Relaxed structures: Ti3V

The outermost plane of Ti on both faces of a (110) film of Ti3V was replaced by Zr, Hf or Ta. The film has 16 atoms in its cell. They relaxed, at the in-plane lattice that an earlier step gave it.

A (110) film of Ti3V, about 11 Å thick, relaxed in PBEsol:
16
Lattice="4.2455 0 0 0 5.4858 0 0 0 22.5204" pbc="T T F"
Ti 1.061 0.805 6.588
Ti 1.061 3.405 6.968
V 3.184 2.105 7.714
Ti 3.184 4.988 8.001
Ti 1.061 1.432 9.155
V 1.061 4.227 9.443
Ti 3.184 2.965 10.388
Ti 3.184 0.206 10.628
Ti 1.061 1.78 11.892
Ti 1.061 4.507 12.133
V 3.184 3.245 13.078
Ti 3.184 0.554 13.366
Ti 1.061 2.484 14.519
V 1.061 5.367 14.807
Ti 3.184 4.067 15.553
Ti 3.184 1.181 15.932

A (110) film of Ti3V, about 11 Å thick, with Zr for the outermost Ti, relaxed in PBEsol:
16
Lattice="4.2455 0 0 0 5.4858 0 0 0 22.3449" pbc="T T F"
Zr 1.061 0.728 6.306
Ti 1.061 3.381 6.92
V 3.184 2.059 7.642
Ti 3.184 4.955 7.921
Ti 1.061 1.388 9.06
V 1.061 4.195 9.377
Ti 3.184 2.942 10.278
Ti 3.184 0.191 10.541
Ti 1.061 1.795 11.804
Ti 1.061 4.53 12.067
V 3.184 3.277 12.968
Ti 3.184 0.598 13.285
Ti 1.061 2.517 14.424
V 1.061 5.413 14.703
Ti 3.184 4.091 15.425
Zr 3.184 1.259 16.039

A (110) film of Ti3V, about 11 Å thick, with Hf for the outermost Ti, relaxed in PBEsol:
16
Lattice="4.2455 0 0 0 5.4858 0 0 0 22.3449" pbc="T T F"
Hf 1.061 0.756 6.334
Ti 1.061 3.42 6.912
V 3.184 2.093 7.614
Ti 3.184 4.988 7.918
Ti 1.061 1.41 9.05
V 1.061 4.21 9.38
Ti 3.184 2.95 10.274
Ti 3.184 0.196 10.548
Ti 1.061 1.79 11.797
Ti 1.061 4.522 12.071
V 3.184 3.262 12.965
Ti 3.184 0.576 13.295
Ti 1.061 2.484 14.427
V 1.061 5.379 14.731
Ti 3.184 4.052 15.432
Hf 3.184 1.23 16.011

A (110) film of Ti3V, about 11 Å thick, with Ta for the outermost Ti, relaxed in PBEsol:
16
Lattice="4.2455 0 0 0 5.4858 0 0 0 22.3449" pbc="T T F"
Ta 1.061 0.542 6.646
Ti 1.061 3.178 6.724
V 3.184 1.952 7.674
Ti 3.184 4.796 7.893
Ti 1.061 1.354 9.134
V 1.061 4.097 9.242
Ti 3.184 2.93 10.354
Ti 3.184 0.15 10.524
Ti 1.061 1.836 11.821
Ti 1.061 4.542 11.991
V 3.184 3.375 13.103
Ti 3.184 0.633 13.21
Ti 1.061 2.676 14.452
V 1.061 0.035 14.671
Ti 3.184 4.294 15.621
Ta 3.184 1.445 15.698
